Relaxed structures: HfTeSe4

In a sheet of HfTeSe4, one Se atom in 24 (next to 2 Hf and 1 Te) was replaced by S, Cl or Br. All runs used one cell of 36 atoms, in which the atoms and the in-plane lattice relaxed.

A sheet of HfTeSe4, relaxed in r2SCAN:
36
Lattice="11.5592 6.8218 0 -11.5592 6.8218 0 0 0 16.2469" pbc="T T F"
Se -7.706 4.655 6.534
Se -3.853 4.655 6.534
Se 0 4.655 6.534
Se 3.853 4.655 6.534
Se 7.706 4.655 6.534
Se 0 11.476 6.534
Se -9.633 7.91 6.586
Se -5.78 7.91 6.586
Se -1.927 7.91 6.586
Se 1.927 7.91 6.586
Se 5.78 7.91 6.586
Se 9.633 7.91 6.586
Hf 0 0 8.123
Te -5.78 3.411 8.123
Te -1.927 3.411 8.123
Te 1.927 3.411 8.123
Te 5.78 3.411 8.123
Hf -7.706 6.822 8.123
Hf -3.853 6.822 8.123
Hf 0 6.822 8.123
Hf 3.853 6.822 8.123
Hf 7.706 6.822 8.123
Te -1.927 10.233 8.123
Te 1.927 10.233 8.123
Se 0 2.167 9.713
Se -9.633 5.734 9.661
Se -5.78 5.734 9.661
Se -1.927 5.734 9.661
Se 1.927 5.734 9.661
Se 5.78 5.734 9.661
Se 9.633 5.734 9.661
Se -7.706 8.989 9.713
Se -3.853 8.989 9.713
Se 0 8.989 9.713
Se 3.853 8.989 9.713
Se 7.706 8.989 9.713

A sheet of HfTeSe4, relaxed in PBEsol:
36
Lattice="11.4056 6.7496 0 -11.4056 6.7496 0 0 0 16.2469" pbc="T T F"
Se -7.604 4.608 6.529
Se -3.802 4.608 6.529
Se 0 4.608 6.529
Se 3.802 4.608 6.529
Se 7.604 4.608 6.529
Se 0 11.358 6.529
Se -9.505 7.829 6.579
Se -5.703 7.829 6.579
Se -1.901 7.829 6.579
Se 1.901 7.829 6.579
Se 5.703 7.829 6.579
Se 9.505 7.829 6.579
Hf 0 0 8.123
Te -5.703 3.375 8.123
Te -1.901 3.375 8.123
Te 1.901 3.375 8.123
Te 5.703 3.375 8.123
Hf -7.604 6.75 8.123
Hf -3.802 6.75 8.123
Hf 0 6.75 8.123
Hf 3.802 6.75 8.123
Hf 7.604 6.75 8.123
Te -1.901 10.124 8.123
Te 1.901 10.124 8.123
Se 0 2.141 9.718
Se -9.505 5.67 9.668
Se -5.703 5.67 9.668
Se -1.901 5.67 9.668
Se 1.901 5.67 9.668
Se 5.703 5.67 9.668
Se 9.505 5.67 9.668
Se -7.604 8.891 9.718
Se -3.802 8.891 9.718
Se 0 8.891 9.718
Se 3.802 8.891 9.718
Se 7.604 8.891 9.718

A sheet of HfTeSe4, relaxed in r2SCAN+rVV10:
36
Lattice="11.4952 6.7869 0 -11.4952 6.7869 0 0 0 16.2469" pbc="T T F"
Se -7.663 4.63 6.528
Se -3.832 4.63 6.528
Se 0 4.63 6.528
Se 3.832 4.63 6.528
Se 7.663 4.63 6.528
Se 0 11.417 6.528
Se -9.579 7.871 6.581
Se -5.748 7.871 6.581
Se -1.916 7.871 6.581
Se 1.916 7.871 6.581
Se 5.748 7.871 6.581
Se 9.579 7.871 6.581
Hf 0 0 8.123
Te -5.748 3.393 8.123
Te -1.916 3.393 8.123
Te 1.916 3.393 8.123
Te 5.748 3.393 8.123
Hf -7.663 6.787 8.123
Hf -3.832 6.787 8.123
Hf 0 6.787 8.123
Hf 3.832 6.787 8.123
Hf 7.663 6.787 8.123
Te -1.916 10.18 8.123
Te 1.916 10.18 8.123
Se 0 2.156 9.718
Se -9.579 5.703 9.666
Se -5.748 5.703 9.666
Se -1.916 5.703 9.666
Se 1.916 5.703 9.666
Se 5.748 5.703 9.666
Se 9.579 5.703 9.666
Se -7.663 8.943 9.718
Se -3.832 8.943 9.718
Se 0 8.943 9.718
Se 3.832 8.943 9.718
Se 7.663 8.943 9.718

S substituting for Se (next to 2 Hf and 1 Te) in a sheet of HfTeSe4, 1 in 24, relaxed in r2SCAN:
36
Lattice="11.5407 6.814 0 -11.5407 6.814 0 0 0 16.2469" pbc="T T F"
Se -3.841 4.648 6.531
Se -0.002 4.642 6.522
Se 3.849 4.642 6.522
Se 7.688 4.648 6.531
Se -7.706 4.675 6.541
Se 0.013 11.489 6.541
Se -9.617 7.926 6.601
Se -5.766 7.894 6.598
Se -1.901 7.89 6.589
Se 1.923 7.928 6.573
Se 5.748 7.89 6.589
Se 9.613 7.894 6.598
Te -1.924 3.404 8.127
Te 1.923 3.373 8.054
Hf -3.826 6.806 8.124
Hf 7.673 6.806 8.124
Te -5.77 10.218 8.127
Te -1.92 10.197 8.112
Te 1.923 10.24 8.118
Te 5.767 10.197 8.112
Hf -7.663 6.815 8.172
Hf 0.058 6.802 8.161
Hf 3.789 6.802 8.161
Hf 11.51 6.815 8.172
S 1.923 5.765 9.488
Se -0.003 2.177 9.722
Se -9.617 5.737 9.677
Se -5.751 5.718 9.67
Se -1.903 5.723 9.667
Se 5.75 5.723 9.667
Se 9.598 5.718 9.67
Se -7.691 8.991 9.722
Se -3.833 8.98 9.711
Se -0.001 8.983 9.719
Se 3.848 8.983 9.719
Se 7.68 8.979 9.711

S substituting for Se (next to 2 Hf and 1 Te) in a sheet of HfTeSe4, 1 in 24, relaxed in PBEsol:
36
Lattice="11.3876 6.7409 0 -11.3876 6.7409 0 0 0 16.2469" pbc="T T F"
Se -7.603 4.624 6.538
Se -3.794 4.604 6.528
Se -0.014 4.605 6.512
Se 3.81 4.605 6.512
Se 7.59 4.604 6.528
Se 0.011 11.365 6.538
Se -9.49 7.819 6.584
Se -5.69 7.813 6.593
Se -1.875 7.802 6.583
Se 1.898 7.844 6.575
Se 5.671 7.802 6.583
Se 9.486 7.813 6.593
Te 1.898 3.347 8.043
Te -1.9 3.369 8.127
Hf -3.779 6.74 8.133
Hf 7.575 6.74 8.133
Te -5.692 10.11 8.127
Te -1.894 10.094 8.104
Te 1.898 10.122 8.131
Te 5.69 10.094 8.104
Hf -7.57 6.744 8.169
Hf 0.05 6.728 8.163
Hf 3.746 6.728 8.163
Hf 11.366 6.744 8.169
S 1.898 5.665 9.481
Se 0.01 2.16 9.719
Se -9.49 5.673 9.689
Se -5.678 5.651 9.675
Se -1.881 5.661 9.679
Se 5.677 5.661 9.679
Se 9.474 5.651 9.675
Se -7.602 8.901 9.719
Se -3.786 8.883 9.72
Se 0 8.881 9.728
Se 3.795 8.881 9.728
Se 7.582 8.883 9.72

Cl substituting for Se (next to 2 Hf and 1 Te) in a sheet of HfTeSe4, 1 in 24, relaxed in r2SCAN:
36
Lattice="11.6722 6.8474 0 -11.6722 6.8474 0 0 0 16.2469" pbc="T T F"
Se -7.788 4.731 6.548
Se 0.007 11.578 6.548
Se 0.029 4.641 6.594
Se 3.862 4.641 6.594
Se -3.869 4.673 6.564
Se 7.76 4.673 6.564
Se -9.727 7.95 6.62
Se -5.833 7.917 6.628
Se -1.952 7.915 6.553
Se 1.945 7.926 6.564
Se 5.842 7.915 6.553
Se 9.724 7.917 6.628
Hf -0.06 6.902 8.046
Hf 3.95 6.902 8.046
Te 1.945 3.243 8.071
Te -5.824 3.431 8.112
Te -1.944 3.418 8.144
Hf -3.878 6.84 8.137
Hf 7.769 6.84 8.137
Te -5.837 10.265 8.144
Te -1.958 10.278 8.112
Te 1.945 10.291 8.09
Hf -7.717 6.812 8.207
Hf 11.608 6.812 8.207
Cl 1.945 5.996 9.533
Se -1.895 5.793 9.648
Se 5.785 5.793 9.648
Se -0.032 2.133 9.736
Se -9.727 5.744 9.661
Se -5.788 5.728 9.686
Se 9.678 5.728 9.686
Se -7.749 8.981 9.736
Se -3.874 9.018 9.693
Se -0.004 9.031 9.656
Se 3.895 9.031 9.656
Se 7.764 9.018 9.693

Cl substituting for Se (next to 2 Hf and 1 Te) in a sheet of HfTeSe4, 1 in 24, relaxed in PBEsol:
36
Lattice="11.4904 6.7851 0 -11.4904 6.7851 0 0 0 16.2469" pbc="T T F"
Se -1.936 7.854 6.546
Se 5.766 7.854 6.546
Se -3.811 4.638 6.559
Se 0.023 4.611 6.572
Se 3.807 4.611 6.572
Se 7.641 4.638 6.559
Se -7.673 4.691 6.554
Se -9.575 7.84 6.613
Se -5.752 7.845 6.629
Se 9.582 7.845 6.629
Se 1.915 7.87 6.56
Se 0.013 11.476 6.554
Te 1.915 3.232 8.043
Hf -0.064 6.84 8.037
Hf 3.895 6.84 8.037
Te -5.739 3.395 8.105
Te -1.917 3.39 8.146
Hf -3.835 6.777 8.145
Hf 7.666 6.777 8.145
Te -5.743 10.176 8.146
Te -1.922 10.181 8.105
Te 1.915 10.191 8.102
Hf -7.611 6.758 8.224
Hf 11.441 6.758 8.224
Cl 1.915 5.902 9.5
Se -1.865 5.735 9.65
Se 5.695 5.735 9.65
Se -0.019 2.132 9.737
Se -9.575 5.684 9.689
Se -5.698 5.668 9.698
Se 9.529 5.668 9.698
Se -7.641 8.918 9.737
Se -3.815 8.935 9.7
Se -0.006 8.931 9.668
Se 3.836 8.931 9.668
Se 7.645 8.935 9.7

Br substituting for Se (next to 2 Hf and 1 Te) in a sheet of HfTeSe4, 1 in 24, relaxed in r2SCAN:
36
Lattice="11.7044 6.8484 0 -11.7044 6.8484 0 0 0 16.2469" pbc="T T F"
Se -7.809 4.717 6.546
Se -1.971 7.923 6.549
Se 5.873 7.923 6.549
Se 0.006 11.566 6.546
Se -3.882 4.677 6.554
Se 0.032 4.651 6.602
Se 3.869 4.651 6.602
Se 7.783 4.677 6.554
Se -5.858 7.921 6.613
Se 1.951 7.897 6.605
Se 9.76 7.921 6.613
Se -9.754 7.954 6.609
Hf -0.099 6.906 8.045
Hf 4 6.906 8.045
Te 1.951 3.243 8.088
Te -5.837 3.439 8.115
Te -1.951 3.426 8.129
Te 5.853 3.426 8.129
Hf -3.906 6.846 8.122
Hf 7.807 6.846 8.122
Te -1.966 10.287 8.115
Te 1.951 10.285 8.092
Hf -7.749 6.814 8.185
Hf -0.054 13.663 8.185
Se -9.754 5.749 9.648
Se -1.932 5.794 9.642
Se 5.833 5.794 9.642
Se -0.032 2.134 9.723
Se -5.815 5.738 9.675
Se 9.716 5.738 9.675
Br 1.951 5.929 9.732
Se -7.771 8.982 9.723
Se -3.893 9.022 9.682
Se -0.019 9.039 9.653
Se 3.921 9.039 9.653
Se 7.794 9.022 9.682

Br substituting for Se (next to 2 Hf and 1 Te) in a sheet of HfTeSe4, 1 in 24, relaxed in PBEsol:
36
Lattice="11.5389 6.7799 0 -11.5389 6.7799 0 0 0 16.2469" pbc="T T F"
Se -1.961 7.855 6.54
Se 5.808 7.855 6.54
Se -3.83 4.635 6.55
Se 0.031 4.612 6.582
Se 3.815 4.612 6.582
Se 7.676 4.635 6.55
Se -7.703 4.671 6.554
Se -9.616 7.84 6.603
Se -5.786 7.842 6.614
Se 1.923 7.833 6.597
Se 9.632 7.842 6.614
Se 0.011 11.451 6.554
Hf -0.107 6.839 8.032
Hf 3.953 6.839 8.032
Te 1.923 3.233 8.063
Te -5.759 3.404 8.109
Te -1.926 3.391 8.133
Te 5.772 3.391 8.133
Hf -3.867 6.776 8.129
Hf 7.713 6.776 8.129
Te -1.933 10.184 8.109
Te 1.923 10.172 8.103
Hf -7.655 6.753 8.202
Hf -0.038 13.533 8.202
Se -1.903 5.734 9.643
Se 5.75 5.734 9.643
Se -0.024 2.13 9.726
Se -9.616 5.684 9.677
Se -5.733 5.675 9.689
Se 9.58 5.675 9.689
Br 1.923 5.838 9.692
Se -7.668 8.91 9.726
Se -3.842 8.933 9.688
Se -0.017 8.93 9.663
Se 3.864 8.93 9.663
Se 7.688 8.933 9.688

Br substituting for Se (next to 2 Hf and 1 Te) in a sheet of HfTeSe4, 1 in 24, relaxed in r2SCAN+rVV10:
36
Lattice="11.6215 6.8213 0 -11.6215 6.8213 0 0 0 16.2469" pbc="T T F"
Se -7.754 4.7 6.542
Se -3.856 4.66 6.549
Se 7.729 4.66 6.549
Se -1.96 7.896 6.546
Se 5.834 7.896 6.546
Se 0.006 11.521 6.542
Se 0.03 4.634 6.589
Se 3.844 4.634 6.589
Se -9.685 7.92 6.606
Se -5.817 7.889 6.61
Se 1.937 7.871 6.596
Se 9.691 7.889 6.61
Hf -0.095 6.877 8.041
Hf 3.969 6.877 8.041
Te 1.937 3.233 8.088
Te -5.797 3.421 8.119
Te -1.939 3.415 8.126
Te 5.813 3.415 8.126
Hf -3.881 6.819 8.126
Hf 7.755 6.819 8.126
Te -1.95 10.243 8.119
Te 1.937 10.246 8.091
Hf -7.696 6.79 8.187
Hf 11.57 6.79 8.187
Se -1.915 5.767 9.645
Se 5.789 5.767 9.645
Se -0.03 2.129 9.729
Se -9.685 5.722 9.656
Se -5.774 5.715 9.682
Se 9.648 5.715 9.682
Br 1.937 5.896 9.727
Se -7.718 8.951 9.729
Se -3.865 8.987 9.69
Se -0.017 8.998 9.661
Se 3.891 8.998 9.661
Se 7.739 8.987 9.69
